Relaxed structures: Hf2WAl2Ga

Superlattices of Hf2WAl2Ga and Ti2WAl2Ga were built with (100) interfaces. Each has n planes of Hf and then n of Ti, and n was varied. Indices refer to the conventional cell of the ordered crystal (C2/m). Each stands free: its atoms and lattice relaxed, so the two kinds of layer share one in-plane lattice. The two pure crystals are given unstrained, in the same structure.

Hf2WAl2Ga (C2/m), relaxed in rMS-RPBEl (VASP):
{"group": "C2/m", "cell": {"a": 9.052, "b": 5.257, "c": 5.299, "beta": 124.66}, "sites": [["Al", "4f", 0.25, 0.25, 0.5], ["Ga", "2c", 0, 0, 0.5], ["Hf", "4i", 0.1297, 0.5, 0.8899], ["W", "2a", 0, 0, 0]]}

HfTiWAl2Ga (Cm), 1 + 1 superlattice, relaxed in PBEsol (our DFT code):
{"group": "Cm", "cell": {"a": 8.883, "b": 5.168, "c": 5.214, "beta": 124.54}, "sites": [["Al", "4b", 0.2501, 0.2497, 0.5009], ["Ga", "2a", 0.0004, 0, 0.5006], ["Hf", "2a", 0.1297, 0.5, 0.8897], ["Ti", "2a", 0.3694, 0, 0.1074], ["W", "2a", 0.0004, 0, 0.0006]]}

HfTiWAl2Ga (Cm), 1 + 1 superlattice, relaxed in rMS-RPBEl (VASP):
{"group": "Cm", "cell": {"a": 8.949, "b": 5.204, "c": 5.241, "beta": 124.6}, "sites": [["Al", "4b", 0.2501, 0.2496, 0.5004], ["Ga", "2a", 0.0009, 0, 0.5021], ["Hf", "2a", 0.1298, 0.5, 0.8897], ["Ti", "2a", 0.3693, 0, 0.1067], ["W", "2a", 0.4998, 0.5, 0.0006]]}

HfTiWAl2Ga (Cm), 1 + 1 superlattice, relaxed in HSE06 (our DFT code):
{"group": "Cm", "cell": {"a": 8.963, "b": 5.202, "c": 5.23, "beta": 124.84}, "sites": [["Al", "4b", 0.2503, 0.2494, 0.5016], ["Ga", "2a", 0.001, 0, 0.502], ["Hf", "2a", 0.1286, 0.5, 0.8864], ["Ti", "2a", 0.3696, 0, 0.1071], ["W", "2a", 0.0002, 0, 0.0012]]}

HfTiWAl2Ga (P2/m), 2 + 2 superlattice, relaxed in PBEsol (our DFT code):
{"group": "P2/m", "cell": {"a": 5.218, "b": 5.164, "c": 7.32, "beta": 91.38}, "sites": [["Al", "4o", 0.2483, 0.2475, 0.7467], ["Ga", "1d", 0.5, 0, 0], ["Ga", "1f", 0, 0.5, 0.5], ["Hf", "2n", 0.2421, 0.5, 0.1325], ["Ti", "2m", 0.2649, 0, 0.3726], ["W", "1a", 0, 0, 0], ["W", "1h", 0.5, 0.5, 0.5]]}

HfTiWAl2Ga (P2/m), 2 + 2 superlattice, relaxed in rMS-RPBEl (VASP):
{"group": "P2/m", "cell": {"a": 5.249, "b": 5.198, "c": 7.365, "beta": 91.24}, "sites": [["Al", "4o", 0.2486, 0.2478, 0.7473], ["Ga", "1d", 0.5, 0, 0], ["Ga", "1f", 0, 0.5, 0.5], ["Hf", "2n", 0.2413, 0.5, 0.1325], ["Ti", "2m", 0.2649, 0, 0.3734], ["W", "1a", 0, 0, 0], ["W", "1h", 0.5, 0.5, 0.5]]}

HfTiWAl2Ga (P2/m), 2 + 2 superlattice, relaxed in HSE06 (our DFT code):
{"group": "P2/m", "cell": {"a": 5.237, "b": 5.192, "c": 7.356, "beta": 90.99}, "sites": [["Al", "4o", 0.2492, 0.2474, 0.747], ["Ga", "1d", 0.5, 0, 0], ["Ga", "1f", 0, 0.5, 0.5], ["Hf", "2n", 0.2418, 0.5, 0.1326], ["Ti", "2m", 0.2631, 0, 0.3736], ["W", "1a", 0, 0, 0], ["W", "1h", 0.5, 0.5, 0.5]]}

Ti2WAl2Ga (C2/m), relaxed in PBEsol (our DFT code):
{"group": "C2/m", "cell": {"a": 8.737, "b": 5.094, "c": 5.161, "beta": 124.27}, "sites": [["Al", "4f", 0.25, 0.25, 0.5], ["Ga", "2c", 0, 0, 0.5], ["Ti", "4i", 0.1314, 0.5, 0.8947], ["W", "2a", 0, 0, 0]]}

Ti2WAl2Ga (C2/m), relaxed in rMS-RPBEl (VASP):
{"group": "C2/m", "cell": {"a": 8.818, "b": 5.144, "c": 5.187, "beta": 124.4}, "sites": [["Al", "4f", 0.25, 0.25, 0.5], ["Ga", "2c", 0, 0, 0.5], ["Ti", "4i", 0.1317, 0.5, 0.8955], ["W", "2a", 0, 0, 0]]}

Ti2WAl2Ga (C2/m), relaxed in HSE06 (our DFT code):
{"group": "C2/m", "cell": {"a": 8.792, "b": 5.114, "c": 5.17, "beta": 124.51}, "sites": [["Al", "4f", 0.25, 0.25, 0.5], ["Ga", "2c", 0, 0, 0.5], ["Ti", "4i", 0.1313, 0.5, 0.8947], ["W", "2a", 0, 0, 0]]}
